Orthorhombic Au2Ga2Se3S from first principles

This crystal was built from InGaSe2 (I4/mcm) by replacing 25% of the Se by S in an ordered pattern, then replacing In by Au.

r2SCAN: meta-GGA DFT (VASP), gave the structure
HSE06: hybrid DFT (VASP), at the r2SCAN geometry
PBEsol: plane-wave DFT (VASP), relaxed for itself

Computing times, on virtual CPUs of a shared Intel Xeon server
Method | k-points | One run
r2SCAN (VASP) | 8×8×8 | 5.8 min on 12 CPUs
PBEsol (VASP) | 8×8×8 | 3.6 min on 6 CPUs
HSE06 (VASP) | 4×4×4 | 56 min on 16 CPUs
One run is the wall time to compute the 8-atom cell from scratch, at fixed geometry with those k-points, plus any analysis of its bands, orbitals and charges, which differs between methods.

An atom moved by 1.9 Å as the cell relaxed, so its bonds may not be those that it was built with. The cell's proportions changed by 33% as it relaxed. A machine-learned potential finds that this structure, once disturbed, distorts and gains at least 32 meV per atom. The formation energy's elemental references include the S8 molecule.

The crystal is orthorhombic (Fmm2). Its primitive cell in fractional coordinates:
a, b, c = 7.74, 7.74, 6.676 Å; α, β, γ = 100.41°, 100.41°, 133.49°
Ga 0.1571 0.6571 0.3579
Ga 0.7008 0.2008 0.3579
S 0.0766 0.5766 0.6532
Se 0.7691 0.2691 0.0382
Se 0.6101 0.8566 0.4667
Se 0.3566 0.1101 0.4667
Au 0.9149 0.9149 0.3297
Au 0.4149 0.4149 0.3297

Property | r2SCAN | HSE06 | PBEsol
Band gap (eV) | 0.89 | 1.56 | 0.57
Formation energy (eV/atom) | −0.169 | n/a | −0.051
Volume per atom (Å³) | 32.25 | n/a | 31.25
Harmonic-mean electron mass (m_e) | 0.221 | n/a | 0.199

In r2SCAN the gap is indirect; the valence edge is mainly Se p and Au d.

At 0 K, the machine-learned potential PET-MAD-S 1.6 finds a vibration that is very soft or unstable.